Relaxed structures: GeScSbTe4

In GeScSbTe4, every Sb atom was replaced by Ga or In. Each began in the structure of GeScSbTe4, and the atoms and the lattice relaxed within its symmetry.

GeScGaTe4 (R3m), held on the lattice of GeScSbTe4, relaxed in rev-vdW-DF2 (VASP):
{"group": "R3m", "cell": {"a": 4.186, "c": 41.461}, "sites": [["Ga", "3a", 0, 0, 0.5704], ["Ge", "3a", 0, 0, 0.4297], ["Sc", "3a", 0, 0, 0.9994], ["Te", "3a", 0, 0, 0.1321], ["Te", "3a", 0, 0, 0.2907], ["Te", "3a", 0, 0, 0.7059], ["Te", "3a", 0, 0, 0.8718]]}
